Crystal record: Cs2TiBrI2Cl3 (Cm)

This crystal was built from Cs2SnBrI5 (I4mm; itself made from Cs2SnI6 by substitution) by replacing Sn by Ti, then replacing 60% of the I by Cl in an ordered pattern.

Structure relaxed by LDA in our DFT code. Also run on that structure: the hybrid HSE06+D3(BJ)-ATM (our DFT code). Relaxed separately: the machine-learned potential PET-MAD-S 1.6+D3(BJ).

Computing times, on virtual CPUs of a shared Intel Xeon (Granite Rapids) server
Method | k-points | One run
LDA (our DFT code) | 5×5×5 | 3.5 min on 1 CPU
revTPSS (VASP) | 5×5×5 | not given
HSE06+D3(BJ)-ATM (our DFT code) | 3×3×3 | 10 min on 1 CPU
PET-MAD-S 1.6+D3(BJ) | n/a | under 1 s on 1 CPU
One run is the wall time to compute the 9-atom cell from scratch, at fixed geometry with those k-points, plus any analysis of its bands, orbitals and charges, which differs between methods.

Spin-orbit coupling is left out of the properties listed below, though the crystal holds I. The formation energy's elemental references include the Br2 molecule and the I2 molecule.

data_Cs2TiBrI2Cl3
_symmetry_space_group_name_H-M 'Cm'
_symmetry_Int_Tables_number 8
_cell_length_a 10.388
_cell_length_b 10.458
_cell_length_c 7.311
_cell_angle_alpha 90
_cell_angle_beta 133.96
_cell_angle_gamma 90
loop_
_atom_site_label
_atom_site_fract_x
_atom_site_fract_y
_atom_site_fract_z
Br1 0.7605 0 0.0071
Ti1 0.0058 0 0.0227
Cl1 0.0047 0.2205 0.0109
I1 0.2529 0 0.9883
I2 0.7496 0 0.497
Cl2 0.2292 0 0.4587
Cs1 0.4964 0.2451 0.5023

Band gap (eV): LDA gives 0.56, HSE06+D3(BJ)-ATM gives 1.60
Formation energy (eV/atom): LDA gives −1.838, PET-MAD-S 1.6+D3(BJ) gives −1.951
Volume per atom (Å³): LDA gives 31.76, PET-MAD-S 1.6+D3(BJ) gives 34.91
Bulk modulus (GPa): PET-MAD-S 1.6+D3(BJ) gives 13

In LDA the gap is indirect; the valence edge is mainly I p; the conduction edge is mainly Ti d.

At 0 K, PET-MAD-S 1.6+D3(BJ) finds no imaginary vibration in a supercell of 72 atoms. Its LDA energy of mixing from Cs2TiBrI5 and Cs2TiBrCl5 in the I4mm structure is +19 meV/atom.